Crystal record: CaSc2SiO6 (Cc)

CaSc2SiO6 was derived from CaAl2SiO6 (Cc) by replacing Al by Sc.

The geometry is from HSE06 (VASP, 520 eV cutoff) under symmetry constraints. Values from r2SCAN (VASP), the machine-learned potential SevenNet-l3i5 and PBEsol (VASP) follow a separate relaxation.

Computing times, on virtual CPUs of a shared AMD EPYC server
Method | k-points | One run
HSE06 (VASP) | 2×2×3 | 12 min on 16 CPUs
PBEsol (VASP) | 3×3×4 | 6.7 min on 1 CPU
r2SCAN (VASP) | 3×3×4 | 7.5 min on 2 CPUs
HSE06+BSE (VASP) | 3×3×4 | 17 min on 16 CPUs
SevenNet-l3i5 | n/a | 1.4 s on 1 CPU
One run is the wall time to compute the 20-atom cell from scratch, at fixed geometry with those k-points, plus any analysis of its bands, orbitals and charges, which differs between methods. Semilocal runs correct the energies, forces and stresses of HSE06 (VASP) for a coarse k-mesh, and a single run's time leaves them out. The time of a method with +BSE in its name includes its semilocal bands and screening, but not the run whose gap it borrows.

The HSE06 k-mesh is coarse, which can put its gap about 0.1 eV off.

data_CaSc2SiO6
_symmetry_space_group_name_H-M 'Cc'
_symmetry_Int_Tables_number 9
_cell_length_a 10.769
_cell_length_b 8.971
_cell_length_c 5.497
_cell_angle_alpha 90
_cell_angle_beta 108.26
_cell_angle_gamma 90
loop_
_atom_site_label
_atom_site_fract_x
_atom_site_fract_y
_atom_site_fract_z
O1 0.3975 0.0825 0.5825
O2 0.3444 0.7481 0.4744
O3 0.3211 0.4843 0.255
O4 0.1122 0.0266 0.8057
O5 0.1272 0.2801 0.3968
O6 0.1122 0.5992 0.3692
Sc1 0.4961 0.0903 0.9657
Sc2 0.2103 0.1092 0.5883
Si1 0.271 0.5899 0.46
Ca1 0.0085 0.1808 0.0111

Ca has 6 O at 2.29 to 2.54 Å; Si has 4 O at 1.61 to 1.69 Å.

Band gap (eV): HSE06 gives 6.23, r2SCAN gives 4.98, PBEsol gives 4.47
Formation energy (eV/atom): HSE06 gives −3.352, r2SCAN gives −3.473, SevenNet-l3i5 gives −3.174, PBEsol gives −3.278
Volume per atom (Å³): HSE06 gives 12.61, r2SCAN gives 12.55, SevenNet-l3i5 gives 12.87, PBEsol gives 12.41
Harmonic-mean electron mass (m_e): r2SCAN gives 2.930, PBEsol gives 2.881

In HSE06 the valence edge is mainly O p. Excitons were added by the Bethe-Salpeter equation (HSE06+BSE, in VASP), on r2SCAN bands moved rigidly to the gap of HSE06. In tests, such excitons' binding energies lay 10 to 90% above those of published calculations. The ions are held still. In a polar crystal their screening weakens the real binding, at times severalfold if it is well under 1 eV. The equation's k-mesh and limited bands can put its refractive index 5% off, or 10% near the absorption edge. HSE06's gap is often 1 to 3 eV too narrow in a wide-gap crystal, and about 1 eV in a thin film, which puts the excitons too low by as much, and an index up to 15% too high. In HSE06+BSE, the lowest direct exciton's binding energy is 1.29 eV, the lowest bright exciton's energy is 5.00 eV and the mean refractive index at 589 nm is 1.91. The binding energy counts from the smallest direct gap, and that exciton is bright.